Relaxed structures from a DFT study of Sb on Se's site in GeAsSe (Pnna)

They can include metastable forms and reference structures, such as a clean host or a free molecule. Learned potentials proposed many of the starting structures, and made any amorphous part.

A periodic cell (As16Ge16SbSe15, charge +1), relaxed in HSE06:
48
Lattice="10.1717 0 0 0 10.1885 0 0 0 11.9088" pbc="T T T"
Se 0.006 8.703 1.113
Se 2.111 1.695 1.215
Se 5.65 8.574 1.168
As 3.085 5.625 1.356
Se 7.191 1.618 1.496
As 4.854 3.959 1.612
As 8.085 5.918 1.74
As 9.819 4.204 1.765
Ge 0.965 0.118 2.486
Ge 4.169 7.415 2.56
Ge 6.284 10.109 2.863
Ge 3.548 2.387 3.005
Ge 9.174 7.699 3.031
Ge 8.629 2.559 3.157
Ge 1.46 5.138 3.183
Ge 6.359 5.022 3.26
As 2.687 9.015 3.673
As 4.385 0.516 4.419
As 9.773 0.818 4.433
As 7.972 9.297 4.438
Se 5.296 6.712 4.53
Se 2.26 3.474 4.653
Se 7.214 3.487 4.815
Sb 0.948 7.189 4.827
Se 9.821 3.547 7.246
Se 7.943 6.654 7.207
Se 4.714 3.509 7.349
Se 3.029 6.786 7.403
As 7.21 0.92 7.543
As 5.458 9.366 7.541
As 2.192 0.933 7.574
As 0.457 9.374 7.554
Ge 8.89 5.126 8.723
Ge 3.832 5.097 8.838
Ge 1.023 2.598 8.938
Ge 6.58 7.657 8.881
Ge 6.144 2.58 9.006
Ge 1.531 7.712 9.004
Ge 8.901 0.041 9.095
Ge 3.829 0.05 9.197
As 0.369 6.013 10.323
As 2.084 4.272 10.368
As 7.249 4.291 10.377
As 5.516 6.009 10.362
Se 8.041 8.566 10.507
Se 9.747 1.667 10.581
Se 4.737 1.646 10.67
Se 2.896 8.672 10.684

A periodic cell (As16Ge16SbSe15, net moment 1 μB), relaxed in HSE06:
48
Lattice="10.1717 0 0 0 10.1885 0 0 0 11.9088" pbc="T T T"
Se 0.3 8.575 1.243
Se 5.479 8.587 1.232
Se 2.156 1.58 1.286
Se 7.23 1.634 1.339
As 3.009 5.815 1.506
As 4.756 4.118 1.579
As 9.826 4.183 1.618
As 8.078 5.899 1.583
Ge 1.21 10.161 2.711
Ge 4.068 7.569 2.836
Ge 6.316 10.18 2.759
Ge 3.586 2.464 2.966
Ge 8.675 2.527 3.002
Ge 9.134 7.624 2.975
Ge 1.337 5.088 3.186
Ge 6.386 5.056 3.164
As 2.856 9.169 4.245
As 7.957 9.285 4.324
As 4.625 0.767 4.368
As 9.742 0.806 4.368
Se 2.225 3.443 4.619
Se 5.44 6.695 4.569
Se 7.291 3.497 4.671
Sb 0.59 6.901 4.889
Se 4.716 3.515 7.3
Se 9.816 3.536 7.257
Se 7.964 6.694 7.255
Se 2.999 6.752 7.341
As 2.164 0.928 7.534
As 7.228 0.918 7.529
As 0.426 9.367 7.543
As 5.486 9.359 7.532
Ge 8.895 5.121 8.735
Ge 3.829 5.099 8.796
Ge 1.03 2.587 8.943
Ge 6.58 7.669 8.931
Ge 6.128 2.577 8.964
Ge 1.523 7.687 8.956
Ge 3.813 0.039 9.14
Ge 8.892 0.035 9.116
As 0.378 6.011 10.324
As 2.101 4.277 10.36
As 7.228 4.277 10.355
As 5.492 5.995 10.36
Se 4.697 1.649 10.615
Se 9.756 1.664 10.586
Se 2.906 8.643 10.625
Se 8.019 8.598 10.572

A periodic cell (As16Ge16SbSe15, charge -1), relaxed in HSE06:
48
Lattice="10.1717 0 0 0 10.1885 0 0 0 11.9088" pbc="T T T"
Se 0.296 8.611 1.216
Se 2.174 1.529 1.327
Se 7.248 1.633 1.316
Se 5.42 8.597 1.269
As 3.018 5.832 1.528
As 8.1 5.889 1.534
As 4.754 4.125 1.574
As 9.856 4.186 1.593
Ge 6.312 0.015 2.76
Ge 1.246 10.096 2.767
Ge 4.034 7.577 2.907
Ge 3.611 2.463 2.975
Ge 8.71 2.52 2.965
Ge 9.168 7.601 2.956
Ge 6.415 5.062 3.126
Ge 1.325 5.129 3.208
As 7.965 9.269 4.281
As 4.674 0.805 4.363
As 9.738 0.79 4.352
As 2.857 9.157 4.372
Se 2.229 3.449 4.602
Se 7.342 3.517 4.633
Se 5.482 6.677 4.566
Sb 0.522 6.883 4.888
Se 7.981 6.726 7.249
Se 4.698 3.508 7.286
Se 9.802 3.512 7.27
Se 2.963 6.714 7.306
As 2.137 0.924 7.528
As 7.226 0.911 7.525
As 0.402 9.355 7.522
As 5.485 9.355 7.509
Ge 8.882 5.125 8.719
Ge 3.809 5.092 8.785
Ge 6.117 2.578 8.949
Ge 1.51 7.674 8.925
Ge 6.566 7.657 8.919
Ge 1.01 2.574 8.958
Ge 3.807 0.031 9.108
Ge 8.884 0.024 9.119
As 7.209 4.282 10.343
As 0.366 6.011 10.311
As 2.088 4.277 10.362
As 5.465 5.995 10.354
Se 4.679 1.642 10.592
Se 9.747 1.643 10.601
Se 2.909 8.625 10.585
Se 7.99 8.599 10.573

A periodic cell (As16Ge16SbSe15, charge +1), relaxed in DD-RSH-CAM:
48
Lattice="10.1717 0 0 0 10.1885 0 0 0 11.9088" pbc="T T T"
Se 0.015 8.706 1.116
Se 2.113 1.696 1.206
Se 5.659 8.574 1.17
As 3.082 5.625 1.348
Se 7.2 1.622 1.487
As 4.857 3.963 1.597
As 9.815 4.202 1.744
As 8.083 5.922 1.73
Ge 0.968 0.125 2.489
Ge 4.169 7.415 2.556
Ge 6.301 10.111 2.862
Ge 3.548 2.392 2.998
Ge 9.175 7.699 3.034
Ge 8.626 2.568 3.154
Ge 1.45 5.136 3.176
Ge 6.357 5.025 3.254
As 2.684 9.01 3.688
As 4.389 0.515 4.41
As 9.754 0.811 4.429
Se 5.294 6.714 4.529
As 7.959 9.278 4.464
Se 2.254 3.473 4.649
Se 7.207 3.49 4.813
Sb 0.943 7.178 4.84
Se 9.816 3.551 7.241
Se 7.937 6.65 7.204
Se 4.717 3.51 7.351
Se 3.042 6.785 7.405
As 7.213 0.932 7.53
As 5.463 9.371 7.541
As 2.2 0.942 7.561
As 0.468 9.377 7.56
Ge 8.89 5.128 8.727
Ge 3.834 5.094 8.846
Ge 1.019 2.6 8.933
Ge 6.58 7.654 8.885
Ge 6.148 2.583 9.012
Ge 1.535 7.703 9.006
Ge 8.894 0.038 9.092
Ge 3.826 0.05 9.199
As 0.365 6.012 10.337
As 2.08 4.269 10.374
As 7.26 4.288 10.396
As 5.521 6.003 10.375
Se 8.04 8.563 10.511
Se 9.745 1.664 10.578
Se 4.734 1.647 10.672
Se 2.889 8.672 10.688

A periodic cell (As16Ge16SbSe15, net moment 1 μB), relaxed in DD-RSH-CAM:
48
Lattice="10.1717 0 0 0 10.1885 0 0 0 11.9088" pbc="T T T"
Se 0.301 8.576 1.238
Se 5.479 8.587 1.23
Se 2.155 1.58 1.284
Se 7.228 1.634 1.339
As 3.01 5.815 1.498
As 4.758 4.115 1.573
As 9.827 4.179 1.612
As 8.078 5.898 1.575
Ge 1.208 10.161 2.71
Ge 4.07 7.567 2.835
Ge 6.314 10.18 2.76
Ge 3.585 2.463 2.966
Ge 8.673 2.526 3.003
Ge 9.136 7.624 2.972
Ge 1.337 5.089 3.184
Ge 6.387 5.056 3.163
As 2.854 9.166 4.249
As 7.957 9.283 4.329
As 4.625 0.768 4.377
As 9.743 0.806 4.376
Se 2.225 3.444 4.62
Se 5.441 6.694 4.571
Se 7.292 3.499 4.673
Sb 0.591 6.904 4.897
Se 4.715 3.515 7.299
Se 9.815 3.537 7.255
Se 7.963 6.693 7.252
Se 3.001 6.752 7.341
As 2.164 0.929 7.529
As 7.228 0.918 7.523
As 0.425 9.365 7.536
As 5.484 9.358 7.524
Ge 8.894 5.121 8.735
Ge 3.828 5.099 8.798
Ge 1.028 2.588 8.943
Ge 6.581 7.669 8.93
Ge 6.127 2.578 8.965
Ge 1.525 7.688 8.957
Ge 3.814 0.039 9.14
Ge 8.893 0.036 9.116
As 0.377 6.013 10.329
As 2.101 4.277 10.367
As 7.228 4.277 10.363
As 5.491 5.998 10.366
Se 4.696 1.65 10.617
Se 9.755 1.665 10.588
Se 2.908 8.643 10.626
Se 8.021 8.598 10.573

A periodic cell (As16Ge16SbSe15, charge -1), relaxed in DD-RSH-CAM:
48
Lattice="10.1717 0 0 0 10.1885 0 0 0 11.9088" pbc="T T T"
Se 0.298 8.613 1.213
Se 2.172 1.529 1.326
Se 7.247 1.632 1.315
Se 5.42 8.598 1.267
As 3.019 5.833 1.519
As 8.099 5.888 1.525
As 4.756 4.122 1.568
As 9.856 4.183 1.585
Ge 6.312 0.015 2.761
Ge 1.246 10.095 2.768
Ge 4.036 7.577 2.907
Ge 3.609 2.463 2.975
Ge 8.708 2.52 2.965
Ge 9.168 7.601 2.952
Ge 6.416 5.061 3.126
Ge 1.326 5.127 3.205
As 7.964 9.267 4.287
As 4.675 0.807 4.37
As 9.738 0.79 4.359
As 2.856 9.155 4.378
Se 2.229 3.45 4.604
Se 7.345 3.519 4.635
Se 5.483 6.676 4.568
Sb 0.523 6.884 4.895
Se 7.979 6.724 7.247
Se 4.697 3.509 7.284
Se 9.802 3.513 7.268
Se 2.965 6.714 7.306
As 2.138 0.926 7.521
As 7.226 0.913 7.519
As 0.402 9.355 7.516
As 5.485 9.354 7.501
Ge 8.881 5.125 8.719
Ge 3.808 5.092 8.787
Ge 6.115 2.579 8.949
Ge 1.512 7.675 8.925
Ge 6.567 7.657 8.92
Ge 1.008 2.575 8.959
Ge 3.808 0.031 9.107
Ge 8.884 0.025 9.119
As 0.365 6.013 10.317
As 2.088 4.276 10.37
As 7.209 4.281 10.351
As 5.463 5.997 10.361
Se 4.678 1.642 10.594
Se 9.745 1.645 10.603
Se 2.912 8.626 10.587
Se 7.991 8.598 10.574
